Relaxed structures: CaPt2

In CaPt2, one Ca atom in 8 was replaced by Na, Sc or Hf. All runs used one cell of 24 atoms, in which the atoms and the lattice relaxed.

Na substituting for Ca in CaPt2 (Fd-3m), 1 in 8, relaxed in PBE (VASP):
{"group": "P-43m", "cell": {"a": 7.697}, "sites": [["Ca", "3c", 0, 0.5, 0.5], ["Ca", "4e", 0.2428, 0.2428, 0.2428], ["Na", "1a", 0, 0, 0], ["Pt", "4e", 0.3755, 0.3755, 0.6245], ["Pt", "12i", 0.1262, 0.1262, 0.6233]]}

Sc substituting for Ca in CaPt2 (Fd-3m), 1 in 8, relaxed in PBE (VASP):
{"group": "P-43m", "cell": {"a": 7.686}, "sites": [["Ca", "3c", 0, 0.5, 0.5], ["Ca", "4e", 0.2506, 0.2506, 0.2506], ["Pt", "4e", 0.3745, 0.3745, 0.6255], ["Pt", "12i", 0.1224, 0.1224, 0.63], ["Sc", "1a", 0, 0, 0]]}

Hf substituting for Ca in CaPt2 (Fd-3m), 1 in 8, relaxed in PBE (VASP):
{"group": "P-43m", "cell": {"a": 7.681}, "sites": [["Ca", "3c", 0, 0.5, 0.5], ["Ca", "4e", 0.2532, 0.2532, 0.2532], ["Hf", "1a", 0, 0, 0], ["Pt", "4e", 0.3745, 0.3745, 0.6255], ["Pt", "12i", 0.121, 0.121, 0.6326]]}
